Relaxed structures: SnMoS4

In SnMoS4, every Mo atom was replaced by W or Re. Each began in the structure of SnMoS4, and the atoms and the lattice relaxed within its symmetry.

SnWS4 (P2/m), unstable to distortion according to a learned potential, relaxed in r2SCAN+rVV10 (VASP):
{"group": "P2/m", "cell": {"a": 5.658, "b": 3.46, "c": 6.501, "beta": 92.28}, "sites": [["S", "2m", 0.2506, 0, 0.3021], ["S", "2n", 0.2455, 0.5, 0.851], ["Sn", "1f", 0, 0.5, 0.5], ["W", "1a", 0, 0, 0]]}

SnReS4 (P2/m), unstable to distortion according to a learned potential, relaxed in r2SCAN+rVV10 (VASP):
{"group": "P2/m", "cell": {"a": 5.546, "b": 3.387, "c": 6.479, "beta": 92.7}, "sites": [["Re", "1a", 0, 0, 0], ["S", "2m", 0.256, 0, 0.3015], ["S", "2n", 0.2486, 0.5, 0.8496], ["Sn", "1f", 0, 0.5, 0.5]]}
